Computed properties of Nb2AlN (R-3m)

This crystal was derived from Ti2AlN (R-3m) by replacing Ti by Nb.

How was it computed?
We optimised the atoms and lattice with plane-wave PBEsol in our DFT code, keeping the symmetry. For comparison we relaxed it with the hybrid HSE06 (our DFT code).

Computing times, on virtual CPUs of a shared AMD EPYC server
Method | k-points | One run
PBEsol (our DFT code) | 16×16×16 | 43 s on 1 CPU
r2SCAN (our DFT code) | 16×16×16 | 40 s on 1 CPU
MS-B86bl (VASP) | 16×16×16 | not given
HSE06 (our DFT code) | 13×13×13 | 36 s on 8 CPUs
PBEsol+DMFT (w2dynamics) | 16×16×16 | not given
One run is the wall time to compute the 4-atom cell from scratch, at fixed geometry with those k-points, plus any analysis of its bands, orbitals and charges, which differs between methods. DMFT's k-points and times are for primitive cells, which can have fewer atoms, and one run covers its bands and all the iterations of its loop.

The plasma energy is the unscreened one, from the bands' slopes on the Fermi surface, which was sampled on a fine grid of its own, and not on the k-mesh. It is not the plasmon's energy, which is shifted by transitions between bands. Among metals that have been measured, Drude fits to optical data mostly come within 10% of such values for simple and noble metals. They are up to about 40% lower for transition metals and their compounds, and lower still for strongly correlated ones. The mean over directions is a root mean square, and can be far from the value in any one direction: here the values in the basal plane and along c differ by a factor of up to 1.8. The resistivity is only the part that phonons cause in a perfect, ordered crystal, by the Boltzmann equation with harmonic phonons and no thermal expansion. In tests, half of 74 compounds measured 1.1 to 2 times r2SCAN's value, or 1.2 to 2.1 times PBEsol's, in part from their defects. A quarter measured more, carbides often several times as much, and a few about a third less than was computed. With a mean free path under about 3 nm a real metal's resistivity begins to saturate. That is left out, and may be why PBEsol puts titanium's and vanadium's about 25% high. The mean over directions is the inverse of the mean conductivity, and is near a polycrystal's value. HSE06 tends to make a metal's bands too wide and its moments too large, so a GGA is often nearer to measurement.

Where are the atoms?
data_Nb2AlN
_symmetry_space_group_name_H-M 'R-3m'
_symmetry_Int_Tables_number 166
_cell_length_a 2.976
_cell_length_b 2.976
_cell_length_c 21.819
_cell_angle_alpha 90
_cell_angle_beta 90
_cell_angle_gamma 120
loop_
_atom_site_label
_atom_site_fract_x
_atom_site_fract_y
_atom_site_fract_z
N1 0 0 0.5
Al1 0 0 0
Nb1 0 0 0.2273

What does the calculation predict?
Method | Formation energy (eV/atom) | Volume per atom (Å³) | Resistivity from phonons at 300 K (mean over directions), in μΩ cm | Drude plasma energy (mean over directions), in eV
PBEsol | −0.701 | 13.95 | 77.2 | 3.41
HSE06 | −0.677 | 13.96 | n/a | n/a

It has no band gap in PBEsol, and the states at the Fermi level are mainly Nb d. It has none in HSE06 either. Dynamical mean-field theory (PBEsol+DMFT in w2dynamics; U = 3.1 eV and J = 0.48 eV on Nb d; a static U of 6 eV on N p) describes the paramagnet at 600 K. Such results depend on U and J, and some true Mott insulators stay metals. The paramagnet is a Fermi liquid. It has a mass enhancement of 1.1 and no large unscreened d moment.

What is known of its stability?
At 0 K, PBEsol finds no imaginary vibration in a supercell of 500 atoms, though r2SCAN in our DFT code finds an imaginary vibration in a supercell of 500 atoms, which may only come from too few k-points.